Relaxed structures: Pd4Si

In Pd4Si, every Si atom was replaced by Ga, Ge or Sn. Each began in the structure of Pd4Si, and the atoms and the lattice relaxed within its symmetry.

Pd4Si (Cmmm), relaxed in r2SCAN+rVV10 (our DFT code):
{"group": "Cmmm", "cell": {"a": 3.968, "b": 9.783, "c": 3.857}, "sites": [["Pd", "4i", 0, 0.3566, 0], ["Pd", "4j", 0, 0.1455, 0.5], ["Si", "2a", 0, 0, 0]]}

Pd4Si (Cmmm), relaxed in TM (VASP):
{"group": "Cmmm", "cell": {"a": 3.967, "b": 9.748, "c": 3.869}, "sites": [["Pd", "4i", 0, 0.3559, 0], ["Pd", "4j", 0, 0.1457, 0.5], ["Si", "2a", 0, 0, 0]]}

Pd4Si (Cmmm), relaxed in vdW-DF (SIESTA):
{"group": "Cmmm", "cell": {"a": 4.092, "b": 10.117, "c": 3.978}, "sites": [["Pd", "4i", 0, 0.357, 0], ["Pd", "4j", 0, 0.1453, 0.5], ["Si", "2a", 0, 0, 0]]}

Pd4Ga (Cmmm), relaxed in PBEsol (our DFT code):
{"group": "Cmmm", "cell": {"a": 3.96, "b": 10.043, "c": 3.892}, "sites": [["Ga", "2a", 0, 0, 0], ["Pd", "4i", 0, 0.3499, 0], ["Pd", "4j", 0, 0.1531, 0.5]]}

Pd4Ga (Cmmm), relaxed in r2SCAN+rVV10 (our DFT code):
{"group": "Cmmm", "cell": {"a": 3.977, "b": 10.046, "c": 3.9}, "sites": [["Ga", "2a", 0, 0, 0], ["Pd", "4i", 0, 0.3509, 0], ["Pd", "4j", 0, 0.1525, 0.5]]}

Pd4Ga (Cmmm), relaxed in TM (VASP):
{"group": "Cmmm", "cell": {"a": 3.983, "b": 10.017, "c": 3.92}, "sites": [["Ga", "2a", 0, 0, 0], ["Pd", "4i", 0, 0.3498, 0], ["Pd", "4j", 0, 0.1525, 0.5]]}

Pd4Ga (Cmmm), relaxed in HSE06 (our DFT code):
{"group": "Cmmm", "cell": {"a": 4.034, "b": 9.979, "c": 3.945}, "sites": [["Ga", "2a", 0, 0, 0], ["Pd", "4i", 0, 0.3518, 0], ["Pd", "4j", 0, 0.1515, 0.5]]}

Pd4Ge (Cmmm), relaxed in r2SCAN+rVV10 (our DFT code):
{"group": "Cmmm", "cell": {"a": 4.015, "b": 9.94, "c": 3.908}, "sites": [["Ge", "2a", 0, 0, 0], ["Pd", "4i", 0, 0.3527, 0], ["Pd", "4j", 0, 0.1498, 0.5]]}

Pd4Ge (Cmmm), relaxed in TM (VASP):
{"group": "Cmmm", "cell": {"a": 4.011, "b": 9.902, "c": 3.924}, "sites": [["Ge", "2a", 0, 0, 0], ["Pd", "4i", 0, 0.3518, 0], ["Pd", "4j", 0, 0.1498, 0.5]]}

Pd4Ge (Cmmm), relaxed in HSE06 (our DFT code):
{"group": "Cmmm", "cell": {"a": 4.019, "b": 9.992, "c": 3.932}, "sites": [["Ge", "2a", 0, 0, 0], ["Pd", "4i", 0, 0.3534, 0], ["Pd", "4j", 0, 0.148, 0.5]]}

Pd4Sn (Cmmm), relaxed in PBEsol (our DFT code):
{"group": "Cmmm", "cell": {"a": 3.919, "b": 11.259, "c": 3.858}, "sites": [["Pd", "4i", 0, 0.3388, 0], ["Pd", "4j", 0, 0.162, 0.5], ["Sn", "2a", 0, 0, 0]]}

Pd4Sn (Cmmm), relaxed in r2SCAN+rVV10 (our DFT code):
{"group": "Cmmm", "cell": {"a": 3.965, "b": 11.146, "c": 3.881}, "sites": [["Pd", "4i", 0, 0.3406, 0], ["Pd", "4j", 0, 0.1612, 0.5], ["Sn", "2a", 0, 0, 0]]}

Pd4Sn (Cmmm), relaxed in TM (VASP):
{"group": "Cmmm", "cell": {"a": 3.93, "b": 11.272, "c": 3.877}, "sites": [["Pd", "4i", 0, 0.339, 0], ["Pd", "4j", 0, 0.1616, 0.5], ["Sn", "2a", 0, 0, 0]]}

Pd4Sn (Cmmm), relaxed in HSE06 (our DFT code):
{"group": "Cmmm", "cell": {"a": 4.076, "b": 10.811, "c": 3.951}, "sites": [["Pd", "4i", 0, 0.3441, 0], ["Pd", "4j", 0, 0.1591, 0.5], ["Sn", "2a", 0, 0, 0]]}

Pd4Sn (Cmmm), relaxed in vdW-DF (SIESTA):
{"group": "Cmmm", "cell": {"a": 4.079, "b": 11.685, "c": 4.006}, "sites": [["Pd", "4i", 0, 0.3392, 0], ["Pd", "4j", 0, 0.1621, 0.5], ["Sn", "2a", 0, 0, 0]]}

Pd4Ga (Cmmm), held on the lattice of Pd4Si, relaxed in r2SCAN (our DFT code):
{"group": "Cmmm", "cell": {"a": 3.983, "b": 9.827, "c": 3.872}, "sites": [["Ga", "2a", 0, 0, 0], ["Pd", "4i", 0, 0.3516, 0], ["Pd", "4j", 0, 0.1525, 0.5]]}

Pd4Ga (Cmmm), held on the lattice of Pd4Si, relaxed in PBEsol (our DFT code):
{"group": "Cmmm", "cell": {"a": 3.956, "b": 9.745, "c": 3.853}, "sites": [["Ga", "2a", 0, 0, 0], ["Pd", "4i", 0, 0.3508, 0], ["Pd", "4j", 0, 0.153, 0.5]]}

Pd4Ga (Cmmm), held on the lattice of Pd4Si, relaxed in r2SCAN+rVV10 (our DFT code):
{"group": "Cmmm", "cell": {"a": 3.969, "b": 9.783, "c": 3.857}, "sites": [["Ga", "2a", 0, 0, 0], ["Pd", "4i", 0, 0.3515, 0], ["Pd", "4j", 0, 0.1526, 0.5]]}

Pd4Ga (Cmmm), held on the lattice of Pd4Si, relaxed in TM (VASP):
{"group": "Cmmm", "cell": {"a": 3.967, "b": 9.748, "c": 3.869}, "sites": [["Ga", "2a", 0, 0, 0], ["Pd", "4i", 0, 0.3507, 0], ["Pd", "4j", 0, 0.1525, 0.5]]}

Pd4Ga (Cmmm), held on the lattice of Pd4Si, relaxed in HSE06 (our DFT code):
{"group": "Cmmm", "cell": {"a": 3.966, "b": 9.853, "c": 3.87}, "sites": [["Ga", "2a", 0, 0, 0], ["Pd", "4i", 0, 0.3519, 0], ["Pd", "4j", 0, 0.1517, 0.5]]}
